Relaxed structures: Ba2N

Films of Ba2N with (11-20) faces were cut to different thicknesses. Each has the bulk's composition, and bare surfaces. The in-plane lattice was held at the bulk's, and all atoms relaxed.

The (11-20) surface of Ba2N (R-3m), 7.8 Å film, relaxed in r2SCAN (VASP):
12
Lattice="7.9797 -0.005 0 -2.0115 6.6489 0 0 0 18.8806" pbc="T T F"
Ba 0.717 1.931 6.22
Ba 5.252 4.712 6.22
N -1.006 3.324 7.38
N 0 0 7.736
Ba 5.957 1.379 8.595
Ba 0.011 5.265 8.595
Ba 1.017 1.941 10.286
Ba 4.951 4.703 10.286
N -1.006 3.324 11.144
N 0 0 11.5
Ba 6.257 1.388 12.66
Ba -0.289 5.256 12.66

The (11-20) surface of Ba2N (R-3m), 7.8 Å film, relaxed in PBEsol (Quantum ESPRESSO):
12
Lattice="7.8284 -0.009 0 -1.9767 6.5341 0 0 0 18.8806" pbc="T T F"
Ba 0.733 1.864 6.261
Ba 5.119 4.661 6.261
N -0.988 3.267 7.366
N 0 0 7.848
Ba 5.794 1.399 8.638
Ba 0.057 5.126 8.638
Ba 1.046 1.859 10.243
Ba 4.806 4.666 10.243
N -0.988 3.267 11.033
N 0 0 11.515
Ba 6.107 1.394 12.619
Ba -0.256 5.131 12.619

The (11-20) surface of Ba2N (R-3m), 11.8 Å film, relaxed in r2SCAN (VASP):
18
Lattice="7.9797 -0.005 0 -2.0115 6.6489 0 0 0 22.801" pbc="T T F"
Ba 0.741 1.836 6.213
Ba 5.228 4.808 6.213
N -1.006 3.324 7.174
N 0 0 7.957
Ba 5.846 1.547 8.496
Ba 0.122 5.097 8.496
Ba 0.982 1.717 10.248
Ba 4.987 4.927 10.248
N -1.006 3.324 10.857
N 0 0 11.944
Ba 5.992 1.602 12.553
Ba -0.024 5.042 12.553
Ba 1.128 1.772 14.305
Ba 4.841 4.872 14.305
N -1.006 3.324 14.844
N 0 0 15.627
Ba 6.233 1.483 16.588
Ba -0.265 5.161 16.588

The (11-20) surface of Ba2N (R-3m), 11.8 Å film, relaxed in PBEsol (Quantum ESPRESSO):
18
Lattice="7.8284 -0.009 0 -1.9767 6.5341 0 0 0 22.801" pbc="T T F"
Ba 0.756 1.79 6.277
Ba 5.095 4.735 6.277
N -0.988 3.267 7.228
N 0 0 8.034
Ba 5.701 1.523 8.559
Ba 0.151 5.002 8.559
Ba 0.997 1.681 10.257
Ba 4.855 4.844 10.257
N -0.988 3.267 10.839
N 0 0 11.962
Ba 5.843 1.577 12.544
Ba 0.009 4.948 12.544
Ba 1.139 1.735 14.242
Ba 4.712 4.79 14.242
N -0.988 3.267 14.767
N 0 0 15.573
Ba 6.084 1.468 16.524
Ba -0.232 5.057 16.524
